Relaxed structures: WRh6Sn

In WRh6Sn, every Rh atom was replaced by Cu or Au. Each began in the structure of WRh6Sn, and the atoms and the lattice relaxed within its symmetry.

WCu6Sn (P4/mmm), unstable to distortion according to a learned potential, relaxed in PBEsol:
{"group": "P4/mmm", "cell": {"a": 4.151, "c": 6.124}, "sites": [["Cu", "1c", 0.5, 0.5, 0], ["Cu", "1d", 0.5, 0.5, 0.5], ["Cu", "4i", 0, 0.5, 0.2379], ["Sn", "1b", 0, 0, 0.5], ["W", "1a", 0, 0, 0]]}

WAu6Sn (P4/mmm), unstable to distortion according to a learned potential, relaxed in PBEsol:
{"group": "P4/mmm", "cell": {"a": 4.256, "c": 7.765}, "sites": [["Au", "1c", 0.5, 0.5, 0], ["Au", "1d", 0.5, 0.5, 0.5], ["Au", "4i", 0, 0.5, 0.2375], ["Sn", "1b", 0, 0, 0.5], ["W", "1a", 0, 0, 0]]}

WCu6Sn (P4/mmm), held on the lattice of WRh6Sn, relaxed in r2SCAN:
{"group": "P4/mmm", "cell": {"a": 3.872, "c": 7.782}, "sites": [["Cu", "1c", 0.5, 0.5, 0], ["Cu", "1d", 0.5, 0.5, 0.5], ["Cu", "4i", 0, 0.5, 0.2346], ["Sn", "1b", 0, 0, 0.5], ["W", "1a", 0, 0, 0]]}

WCu6Sn (P4/mmm), held on the lattice of WRh6Sn, relaxed in PBEsol:
{"group": "P4/mmm", "cell": {"a": 3.853, "c": 7.749}, "sites": [["Cu", "1c", 0.5, 0.5, 0], ["Cu", "1d", 0.5, 0.5, 0.5], ["Cu", "4i", 0, 0.5, 0.2348], ["Sn", "1b", 0, 0, 0.5], ["W", "1a", 0, 0, 0]]}
